Relaxed structures: Cd2TeSO8

Hydrostatic pressure was applied to Cd2TeSO8. The atoms and the lattice relaxed at each pressure.

Cd2TeSO8 (P-4m2), unstable to distortion according to a learned potential, relaxed in PBEsol (VASP):
{"group": "P-4m2", "cell": {"a": 6.128, "c": 8.678}, "sites": [["Cd", "2g", 0, 0.5, 0.2817], ["O", "4j", 0, 0.1961, 0.4014], ["O", "4k", 0.2591, 0.5, 0.1214], ["S", "1d", 0, 0, 0.5], ["Te", "1b", 0.5, 0.5, 0]]}

Cd2TeSO8 (P-4m2), unstable to distortion according to a learned potential, relaxed in SOGGA (VASP):
{"group": "P-4m2", "cell": {"a": 6.12, "c": 8.681}, "sites": [["Cd", "2g", 0, 0.5, 0.2815], ["O", "4j", 0, 0.1963, 0.4015], ["O", "4k", 0.2589, 0.5, 0.1212], ["S", "1d", 0, 0, 0.5], ["Te", "1b", 0.5, 0.5, 0]]}
